Relaxed structures: Ga2Al3As5

Biaxial strain was applied to Ga2Al3As5 in the (001) plane. Positive strain is tensile. The atoms and the rest of the lattice relaxed, so that the only stress is the imposed one.

Ga2Al3As5 (I-4m2), relaxed in PBE (VASP):
{"group": "I-4m2", "cell": {"a": 4.063, "c": 28.627}, "sites": [["Al", "2a", 0, 0, 0], ["Al", "4e", 0, 0, 0.2001], ["As", "2c", 0, 0.5, 0.25], ["As", "4f", 0, 0.5, 0.0497], ["As", "4f", 0, 0.5, 0.6504], ["Ga", "4e", 0, 0, 0.3999]]}

Ga2Al3As5 (I-4m2), relaxed in r2SCAN+D3(BJ) (VASP):
{"group": "I-4m2", "cell": {"a": 3.997, "c": 28.198}, "sites": [["Al", "2a", 0, 0, 0], ["Al", "4e", 0, 0, 0.2], ["As", "2c", 0, 0.5, 0.25], ["As", "4f", 0, 0.5, 0.0499], ["As", "4f", 0, 0.5, 0.6502], ["Ga", "4e", 0, 0, 0.3999]]}

Ga2Al3As5 (I-4m2), relaxed in revPBE+D3(BJ) (CP2K):
{"group": "I-4m2", "cell": {"a": 3.99, "c": 28.104}, "sites": [["Al", "2a", 0, 0, 0], ["Al", "4e", 0, 0, 0.2004], ["As", "2c", 0, 0.5, 0.25], ["As", "4f", 0, 0.5, 0.0497], ["As", "4f", 0, 0.5, 0.651], ["Ga", "4e", 0, 0, 0.3994]]}

Ga2Al3As5 (I-4m2), -1.6% biaxial strain in the (001) plane, relaxed in PBE (VASP):
{"group": "I-4m2", "cell": {"a": 3.998, "c": 29.037}, "sites": [["Al", "2b", 0, 0, 0.5], ["Al", "4e", 0, 0, 0.3], ["As", "2d", 0, 0.5, 0.75], ["As", "4f", 0, 0.5, 0.1503], ["As", "4f", 0, 0.5, 0.5498], ["Ga", "4e", 0, 0, 0.1]]}

Ga2Al3As5 (I-4m2), -1.6% biaxial strain in the (001) plane, relaxed in r2SCAN+D3(BJ) (VASP):
{"group": "I-4m2", "cell": {"a": 3.933, "c": 28.617}, "sites": [["Al", "2a", 0, 0, 0], ["Al", "4e", 0, 0, 0.1999], ["As", "2c", 0, 0.5, 0.25], ["As", "4f", 0, 0.5, 0.0499], ["As", "4f", 0, 0.5, 0.65], ["Ga", "4e", 0, 0, 0.4]]}

Ga2Al3As5 (I-4m2), -1.6% biaxial strain in the (001) plane, relaxed in revPBE+D3(BJ) (CP2K):
{"group": "I-4m2", "cell": {"a": 3.926, "c": 28.541}, "sites": [["Al", "2a", 0, 0, 0], ["Al", "4e", 0, 0, 0.2004], ["As", "2c", 0, 0.5, 0.25], ["As", "4f", 0, 0.5, 0.0498], ["As", "4f", 0, 0.5, 0.6509], ["Ga", "4e", 0, 0, 0.3995]]}

Ga2Al3As5 (I-4m2), -0.8% biaxial strain in the (001) plane, relaxed in PBE (VASP):
{"group": "I-4m2", "cell": {"a": 4.031, "c": 28.833}, "sites": [["Al", "2a", 0, 0, 0], ["Al", "4e", 0, 0, 0.2001], ["As", "2c", 0, 0.5, 0.25], ["As", "4f", 0, 0.5, 0.0497], ["As", "4f", 0, 0.5, 0.6503], ["Ga", "4e", 0, 0, 0.4]]}

Ga2Al3As5 (I-4m2), -0.8% biaxial strain in the (001) plane, relaxed in r2SCAN+D3(BJ) (VASP):
{"group": "I-4m2", "cell": {"a": 3.965, "c": 28.409}, "sites": [["Al", "2a", 0, 0, 0], ["Al", "4e", 0, 0, 0.2], ["As", "2c", 0, 0.5, 0.25], ["As", "4f", 0, 0.5, 0.0499], ["As", "4f", 0, 0.5, 0.6501], ["Ga", "4e", 0, 0, 0.4]]}

Ga2Al3As5 (I-4m2), -0.8% biaxial strain in the (001) plane, relaxed in revPBE+D3(BJ) (CP2K):
{"group": "I-4m2", "cell": {"a": 3.958, "c": 28.324}, "sites": [["Al", "2b", 0, 0, 0.5], ["Al", "4e", 0, 0, 0.2996], ["As", "2d", 0, 0.5, 0.75], ["As", "4f", 0, 0.5, 0.1509], ["As", "4f", 0, 0.5, 0.5498], ["Ga", "4e", 0, 0, 0.1005]]}

Ga2Al3As5 (I-4m2), +0.8% biaxial strain in the (001) plane, relaxed in PBE (VASP):
{"group": "I-4m2", "cell": {"a": 4.096, "c": 28.417}, "sites": [["Al", "2a", 0, 0, 0], ["Al", "4e", 0, 0, 0.2001], ["As", "2c", 0, 0.5, 0.25], ["As", "4f", 0, 0.5, 0.0497], ["As", "4f", 0, 0.5, 0.6505], ["Ga", "4e", 0, 0, 0.3999]]}

Ga2Al3As5 (I-4m2), +0.8% biaxial strain in the (001) plane, relaxed in r2SCAN+D3(BJ) (VASP):
{"group": "I-4m2", "cell": {"a": 4.029, "c": 27.98}, "sites": [["Al", "2a", 0, 0, 0], ["Al", "4e", 0, 0, 0.2], ["As", "2c", 0, 0.5, 0.25], ["As", "4f", 0, 0.5, 0.0498], ["As", "4f", 0, 0.5, 0.6502], ["Ga", "4e", 0, 0, 0.3999]]}

Ga2Al3As5 (I-4m2), +0.8% biaxial strain in the (001) plane, relaxed in revPBE+D3(BJ) (CP2K):
{"group": "I-4m2", "cell": {"a": 4.022, "c": 27.88}, "sites": [["Al", "2a", 0, 0, 0], ["Al", "4e", 0, 0, 0.2004], ["As", "2c", 0, 0.5, 0.25], ["As", "4f", 0, 0.5, 0.0497], ["As", "4f", 0, 0.5, 0.651], ["Ga", "4e", 0, 0, 0.3994]]}

Ga2Al3As5 (I-4m2), +1.6% biaxial strain in the (001) plane, relaxed in PBE (VASP):
{"group": "I-4m2", "cell": {"a": 4.128, "c": 28.205}, "sites": [["Al", "2b", 0, 0, 0.5], ["Al", "4e", 0, 0, 0.2999], ["As", "2d", 0, 0.5, 0.75], ["As", "4f", 0, 0.5, 0.1505], ["As", "4f", 0, 0.5, 0.5496], ["Ga", "4e", 0, 0, 0.1001]]}

Ga2Al3As5 (I-4m2), +1.6% biaxial strain in the (001) plane, relaxed in r2SCAN+D3(BJ) (VASP):
{"group": "I-4m2", "cell": {"a": 4.061, "c": 27.756}, "sites": [["Al", "2a", 0, 0, 0], ["Al", "4e", 0, 0, 0.2], ["As", "2c", 0, 0.5, 0.25], ["As", "4f", 0, 0.5, 0.0498], ["As", "4f", 0, 0.5, 0.6503], ["Ga", "4e", 0, 0, 0.3999]]}

Ga2Al3As5 (I-4m2), +1.6% biaxial strain in the (001) plane, relaxed in revPBE+D3(BJ) (CP2K):
{"group": "I-4m2", "cell": {"a": 4.054, "c": 27.652}, "sites": [["Al", "2a", 0, 0, 0], ["Al", "4e", 0, 0, 0.2004], ["As", "2c", 0, 0.5, 0.25], ["As", "4f", 0, 0.5, 0.0497], ["As", "4f", 0, 0.5, 0.6511], ["Ga", "4e", 0, 0, 0.3994]]}

Ga2Al3As5 (I-4m2), +1.6% biaxial strain in the (001) plane, other dimensions held, relaxed in PBE (VASP):
{"group": "I-4m2", "cell": {"a": 4.128, "c": 28.627}, "sites": [["Al", "2a", 0, 0, 0], ["Al", "4e", 0, 0, 0.2001], ["As", "2c", 0, 0.5, 0.25], ["As", "4f", 0, 0.5, 0.0496], ["As", "4f", 0, 0.5, 0.6505], ["Ga", "4e", 0, 0, 0.3999]]}

Ga2Al3As5 (I-4m2), +1.6% biaxial strain in the (001) plane, other dimensions held, relaxed in r2SCAN+D3(BJ) (VASP):
{"group": "I-4m2", "cell": {"a": 4.061, "c": 28.198}, "sites": [["Al", "2a", 0, 0, 0], ["Al", "4e", 0, 0, 0.2], ["As", "2c", 0, 0.5, 0.25], ["As", "4f", 0, 0.5, 0.0498], ["As", "4f", 0, 0.5, 0.6502], ["Ga", "4e", 0, 0, 0.4]]}

Ga2Al3As5 (I-4m2), +1.6% biaxial strain in the (001) plane, other dimensions held, relaxed in revPBE+D3(BJ) (CP2K):
{"group": "I-4m2", "cell": {"a": 4.054, "c": 28.104}, "sites": [["Al", "2b", 0, 0, 0.5], ["Al", "4e", 0, 0, 0.2996], ["As", "2d", 0, 0.5, 0.75], ["As", "4f", 0, 0.5, 0.1511], ["As", "4f", 0, 0.5, 0.5497], ["Ga", "4e", 0, 0, 0.1006]]}
